Relaxed structures: Li2TaNbO6

In Li2TaNbO6, every O atom was replaced by S or Se. Each began in the structure of Li2TaNbO6, and the atoms and the lattice relaxed within its symmetry.

Li2TaNbS6 (R3), relaxed in PBE (VASP):
{"group": "R3", "cell": {"a": 6.238, "c": 17.782}, "sites": [["Li", "3a", 0, 0, 0.3513], ["Li", "3a", 0, 0, 0.6517], ["Nb", "3a", 0, 0, 0.8487], ["S", "9b", 0.0089, 0.6443, 0.4196], ["S", "9b", 0.0311, 0.3439, 0.9126], ["Ta", "3a", 0, 0, 0.1516]]}

Li2TaNbSe6 (R3), relaxed in PBE (VASP):
{"group": "R3", "cell": {"a": 6.539, "c": 18.59}, "sites": [["Li", "3a", 0, 0, 0.3453], ["Li", "3a", 0, 0, 0.6525], ["Nb", "3a", 0, 0, 0.1528], ["Se", "9b", 0.0091, 0.3586, 0.42], ["Se", "9b", 0.025, 0.6846, 0.9142], ["Ta", "3a", 0, 0, 0.8469]]}
